Relaxed structures: InGa3Al2N6

In InGa3Al2N6, one N atom in 18 (site 1 of 3) was replaced by C, O or Si. All runs used one cell of 36 atoms, in which the atoms and the lattice relaxed.

InGa3Al2N6 (C2), relaxed in r2SCAN:
{"group": "C2", "cell": {"a": 10.112, "b": 4.542, "c": 6.41, "beta": 108.2}, "sites": [["Al", "4c", 0.1709, 0.8326, 0.3409], ["Ga", "2b", 0, 0.3302, 0.5], ["Ga", "4c", 0.166, 0.8342, 0.8266], ["In", "2a", 0, 0.3357, 0], ["N", "4c", 0.0067, 0.0581, 0.269], ["N", "4c", 0.1697, 0.5791, 0.5776], ["N", "4c", 0.1794, 0.613, 0.0953]]}

InGa3Al2N6 (C2), relaxed in PBEsol:
{"group": "C2", "cell": {"a": 10.119, "b": 4.541, "c": 6.412, "beta": 108.27}, "sites": [["Al", "4c", 0.1708, 0.8326, 0.3407], ["Ga", "2b", 0, 0.3307, 0.5], ["Ga", "4c", 0.1661, 0.834, 0.8267], ["In", "2a", 0, 0.3356, 0], ["N", "4c", 0.0063, 0.0588, 0.2687], ["N", "4c", 0.1694, 0.5791, 0.5778], ["N", "4c", 0.1792, 0.6123, 0.0947]]}

C substituting for N (site 1 of 3) in InGa3Al2N6 (C2), 1 in 18, spin-polarized, relaxed in r2SCAN:
36
Lattice="3.085 -2.2889 6.0818 -1.9825 4.5647 6.0564 -5.0846 -6.8664 -0.0119" pbc="T T T"
N -3.451 -4.049 0.577
N -0.457 0.256 1.605
Al -4.021 -3.053 2.079
N -2.571 -1.924 2.556
Ga -1.018 -3.066 3.029
Ga -0.987 1.514 3.026
N -4.495 -4.237 3.49
N 0.536 -1.936 3.497
Al -3.055 -5.346 3.991
Al -3.044 -0.764 3.994
N -1.536 -4.32 4.441
N -1.514 0.264 4.423
Ga -5.015 -3.064 5.027
Ga 0.039 -0.765 5.013
N -3.631 -6.358 5.481
N -3.588 -1.783 5.488
In -1.987 -7.584 6.066
In -1.985 -3.046 6.08
In -1.978 1.549 6.054
N -0.354 -1.786 6.64
N -5.415 -4.096 6.652
Ga -4.021 -5.351 7.13
Ga 1.053 -3.05 7.122
Ga -4.016 -0.756 7.096
N -2.468 -4.319 7.73
N -2.454 0.261 7.683
Al -5.999 -3.073 8.118
Al -0.933 -0.774 8.12
N -4.562 -1.917 8.596
N 0.522 0.326 8.615
Ga -2.992 -3.007 9.119
N -1.4 -1.914 9.566
Al -0.016 1.473 10.05
C -3.499 -4.375 10.469
Ga -1.955 -0.771 11.081
N -0.555 0.482 11.562

C substituting for N (site 1 of 3) in InGa3Al2N6 (C2), 1 in 18, spin-polarized, relaxed in PBEsol:
36
Lattice="3.0845 -2.2891 6.0784 -1.9853 4.5653 6.0546 -5.086 -6.8664 -0.0105" pbc="T T T"
N -3.455 -4.053 0.575
N -0.461 0.256 1.608
Al -4.024 -3.054 2.078
N -2.571 -1.924 2.555
Ga -1.019 -3.063 3.029
Ga -0.987 1.519 3.025
N -4.5 -4.238 3.492
N 0.533 -1.937 3.497
Al -3.056 -5.347 3.993
Al -3.046 -0.763 3.994
N -1.535 -4.317 4.441
N -1.512 0.267 4.423
Ga -5.023 -3.06 5.024
Ga 0.04 -0.766 5.011
N -3.632 -6.362 5.484
N -3.59 -1.785 5.49
In -1.987 -7.593 6.059
In -1.988 -3.044 6.076
In -1.981 1.55 6.052
N -5.419 -4.099 6.646
N -0.357 -1.789 6.635
Ga -4.024 -5.353 7.127
Ga 1.051 -3.052 7.119
Ga -4.021 -0.755 7.093
N -2.472 -4.317 7.722
N -2.461 0.264 7.679
Al -6.003 -3.073 8.117
Al -0.938 -0.773 8.116
N -4.562 -1.917 8.592
N 0.523 0.326 8.609
Ga -2.997 -3.009 9.118
N -1.407 -1.915 9.563
Al -0.012 1.478 10.048
C -3.502 -4.364 10.469
Ga -1.959 -0.772 11.078
N -0.556 0.479 11.561

C substituting for N (site 1 of 3) in InGa3Al2N6 (C2), 1 in 18, spin-polarized, relaxed in HSE06:
36
Lattice="3.0816 -2.2865 6.0735 -1.984 4.5612 6.0505 -5.0826 -6.8605 -0.0104" pbc="T T T"
N -3.453 -4.048 0.576
N -0.456 0.261 1.596
Al -4.021 -3.049 2.079
N -2.57 -1.922 2.552
Ga -1.019 -3.065 3.026
Ga -0.987 1.51 3.023
N -4.495 -4.235 3.488
N 0.533 -1.934 3.493
Al -3.054 -5.341 3.987
Al -3.043 -0.764 3.992
N -1.538 -4.312 4.44
N -1.515 0.268 4.423
Ga -5.008 -3.066 5.025
Ga 0.037 -0.763 5.007
N -3.628 -6.354 5.478
N -3.585 -1.785 5.486
In -1.98 1.547 6.048
In -1.989 -7.57 6.062
In -1.986 -3.045 6.074
N -5.42 -4.097 6.645
N -0.361 -1.788 6.63
Ga -4.024 -5.344 7.125
Ga 1.051 -3.045 7.112
Ga -4.017 -0.753 7.088
N -2.471 -4.31 7.723
N -2.456 0.264 7.671
Al -6.001 -3.069 8.109
Al -0.936 -0.773 8.109
N -4.563 -1.915 8.587
N 0.52 0.325 8.603
Ga -2.993 -2.997 9.106
N -1.404 -1.911 9.557
Al -0.024 1.468 10.038
C -3.501 -4.375 10.459
Ga -1.958 -0.767 11.07
N -0.555 0.478 11.552

O substituting for N (site 1 of 3) in InGa3Al2N6 (C2), 1 in 18, relaxed in r2SCAN:
36
Lattice="3.0615 -2.2811 6.1046 -2.0015 4.5639 6.102 -5.0642 -6.8459 -0.0035" pbc="T T T"
N -3.431 -4.027 0.592
N -0.468 0.27 1.631
Al -4.02 -7.606 2.074
Al -4.011 -3.031 2.09
N -2.561 -1.914 2.577
Ga -1.004 -3.054 3.048
Ga -1.003 1.498 3.055
N -4.502 -4.202 3.524
N 0.578 -1.917 3.523
Al -3.043 -5.33 4.026
Al -3.046 -0.765 4.016
N -1.534 -4.293 4.46
N -1.53 0.257 4.458
Ga 0.027 -0.759 5.049
Ga -4.982 -3.093 5.066
N -3.633 -6.324 5.521
N -3.651 -1.764 5.511
In -1.996 -7.569 6.111
In -1.998 -3.028 6.103
In -2.006 1.522 6.099
N -5.448 -4.048 6.684
N -0.376 -1.764 6.687
Ga -4.035 -5.32 7.166
Ga 1.033 -3.034 7.158
Ga -4.038 -0.746 7.156
N -2.473 0.261 7.746
N -2.483 -4.289 7.771
Al -0.95 -0.761 8.176
N -4.573 -1.922 8.683
N 0.499 0.361 8.685
Ga -2.991 -2.997 9.113
N -1.433 -1.917 9.63
Al -0.02 1.488 10.113
O -3.557 -4.373 10.523
Ga -1.983 -0.75 11.152
N -0.561 0.522 11.622

O substituting for N (site 1 of 3) in InGa3Al2N6 (C2), 1 in 18, relaxed in PBEsol:
36
Lattice="3.0612 -2.2822 6.1038 -2.0038 4.5622 6.101 -5.0656 -6.8449 -0.0011" pbc="T T T"
N -3.435 -4.034 0.586
N -0.472 0.271 1.629
Al -4.023 -7.606 2.075
Al -4.013 -3.033 2.089
N -2.56 -1.916 2.575
Ga -1.004 -3.052 3.049
Ga -1.004 1.5 3.055
N -4.508 -4.202 3.525
N 0.573 -1.917 3.525
Al -3.044 -5.329 4.028
Al -3.046 -0.767 4.018
N -1.532 -4.29 4.463
N -1.528 0.26 4.459
Ga 0.026 -0.762 5.049
Ga -4.982 -3.095 5.069
N -3.633 -6.33 5.524
N -3.65 -1.767 5.515
In -2.002 -7.567 6.12
In -2 -3.029 6.104
In -2.008 1.52 6.099
N -5.453 -4.053 6.682
N -0.379 -1.768 6.683
Ga -4.038 -5.323 7.166
Ga 1.03 -3.037 7.158
Ga -4.04 -0.749 7.155
N -2.479 0.263 7.744
N -2.488 -4.29 7.768
Al -0.953 -0.762 8.175
N -4.574 -1.923 8.681
N 0.501 0.36 8.684
Ga -2.993 -2.995 9.108
N -1.44 -1.919 9.633
Al -0.02 1.488 10.114
O -3.557 -4.358 10.531
Ga -1.984 -0.752 11.15
N -0.562 0.517 11.625

O substituting for N (site 1 of 3) in InGa3Al2N6 (C2), 1 in 18, relaxed in HSE06:
36
Lattice="3.0577 -2.2791 6.0976 -2.0027 4.5585 6.0963 -5.0606 -6.8376 -0.0014" pbc="T T T"
N -3.435 -4.03 0.588
N -0.468 0.272 1.625
Al -4.019 -7.598 2.073
Al -4.009 -3.029 2.088
N -2.559 -1.913 2.573
Ga -1.003 -3.052 3.045
Ga -1.003 1.496 3.052
N -4.502 -4.197 3.523
N 0.575 -1.916 3.521
Al -3.041 -5.324 4.024
Al -3.045 -0.765 4.014
N -1.534 -4.284 4.461
N -1.53 0.26 4.457
Ga 0.025 -0.759 5.043
Ga -4.979 -3.089 5.062
N -3.627 -6.322 5.518
N -3.646 -1.766 5.509
In -2.002 -7.555 6.116
In -2 -3.025 6.098
In -2.007 1.519 6.094
N -5.451 -4.046 6.675
N -0.382 -1.766 6.678
Ga -4.036 -0.746 7.15
Ga -4.035 -5.314 7.159
Ga 1.029 -3.031 7.15
N -2.474 0.263 7.735
N -2.484 -4.283 7.76
Al -0.953 -0.76 8.168
N -4.57 -1.922 8.675
N 0.499 0.362 8.676
Ga -2.989 -2.994 9.101
N -1.438 -1.916 9.623
Al -0.022 1.487 10.105
O -3.558 -4.355 10.524
Ga -1.984 -0.749 11.14
N -0.561 0.516 11.612

Si substituting for N (site 1 of 3) in InGa3Al2N6 (C2), 1 in 18, spin-polarized, relaxed in r2SCAN:
36
Lattice="3.1347 -2.3094 6.1412 -1.9956 4.6026 6.1049 -5.1759 -6.946 -0.0141" pbc="T T T"
N -3.497 -4.067 0.612
N -0.483 0.25 1.674
Al -4.101 -7.722 2.09
Al -4.078 -3.071 2.119
N -2.628 -1.935 2.581
Ga -1.094 -3.115 3.022
Ga -1.005 1.52 3.1
N -4.528 -4.327 3.504
N 0.445 -1.969 3.508
Al -3.095 -5.439 4.008
Al -3.065 -0.769 4.03
N -1.564 -4.404 4.446
N -1.534 0.275 4.493
Ga 0.042 -0.766 5.058
Ga -4.882 -3.218 5.168
N -3.732 -6.396 5.537
N -3.536 -1.82 5.549
In -1.926 -3.111 6.097
In -1.996 1.594 6.105
In -2.088 -7.536 6.301
N -0.33 -1.818 6.678
N -5.481 -4.188 6.772
Ga -4.067 -0.754 7.115
Ga -4.085 -5.41 7.237
Ga 1.079 -3.079 7.192
N -2.479 0.257 7.725
N -2.481 -4.365 7.76
Al -0.927 -0.788 8.136
N -4.638 -1.917 8.602
N 0.524 0.284 8.667
Ga -2.969 -2.876 9.041
N -1.356 -1.897 9.618
Al -0.246 1.345 10.088
Si -3.547 -4.439 10.568
Ga -2.005 -0.836 11.181
N -0.617 0.421 11.687

Si substituting for N (site 1 of 3) in InGa3Al2N6 (C2), 1 in 18, spin-polarized, relaxed in PBEsol:
36
Lattice="3.1333 -2.3105 6.1362 -1.9991 4.6015 6.1009 -5.1772 -6.9454 -0.0108" pbc="T T T"
N -3.503 -4.069 0.611
N -0.485 0.251 1.674
Al -4.101 -7.722 2.092
Al -4.085 -3.071 2.121
N -2.63 -1.933 2.579
Ga -1.099 -3.111 3.02
Ga -1.005 1.523 3.1
N -4.533 -4.331 3.506
N 0.439 -1.967 3.505
Al -3.094 -5.442 4.012
Al -3.068 -0.768 4.03
N -1.563 -4.4 4.446
N -1.533 0.275 4.493
Ga 0.042 -0.767 5.055
Ga -4.881 -3.223 5.167
N -3.735 -6.398 5.541
N -3.54 -1.823 5.55
In -1.93 -3.111 6.097
In -1.998 1.595 6.1
In -2.09 -7.544 6.293
N -0.332 -1.823 6.671
N -5.487 -4.192 6.766
Ga -4.074 -0.753 7.11
Ga -4.088 -5.412 7.238
Ga 1.078 -3.08 7.188
N -2.487 0.26 7.719
N -2.49 -4.362 7.758
Al -0.933 -0.788 8.127
N -4.639 -1.916 8.597
N 0.526 0.28 8.66
Ga -2.971 -2.87 9.036
N -1.361 -1.893 9.616
Al -0.256 1.339 10.08
Si -3.55 -4.445 10.554
Ga -2.012 -0.837 11.177
N -0.619 0.416 11.686

Si substituting for N (site 1 of 3) in InGa3Al2N6 (C2), 1 in 18, spin-polarized, relaxed in HSE06:
36
Lattice="3.1316 -2.3069 6.1312 -1.9974 4.599 6.0974 -5.1734 -6.939 -0.013" pbc="T T T"
N -3.501 -4.065 0.61
N -0.481 0.257 1.664
Al -4.1 -7.713 2.086
Al -4.079 -3.066 2.118
N -2.626 -1.931 2.576
Ga -1.096 -3.113 3.018
Ga -1.005 1.518 3.096
N -4.526 -4.325 3.501
N 0.441 -1.966 3.503
Al -3.093 -5.435 4.005
Al -3.065 -0.768 4.027
N -1.564 -4.396 4.446
N -1.535 0.278 4.491
Ga 0.041 -0.764 5.051
Ga -4.874 -3.221 5.161
N -3.729 -6.39 5.535
N -3.535 -1.823 5.545
In -1.928 -3.109 6.092
In -1.998 1.592 6.097
In -2.087 -7.524 6.288
N -0.336 -1.821 6.666
N -5.487 -4.186 6.761
Ga -4.07 -0.751 7.105
Ga -4.088 -5.401 7.231
Ga 1.078 -3.072 7.18
N -2.482 0.26 7.712
N -2.485 -4.354 7.753
Al -0.93 -0.787 8.123
N -4.636 -1.914 8.592
N 0.521 0.282 8.654
Ga -2.968 -2.864 9.029
N -1.36 -1.892 9.608
Al -0.255 1.34 10.071
Si -3.55 -4.444 10.549
Ga -2.007 -0.832 11.168
N -0.615 0.419 11.674
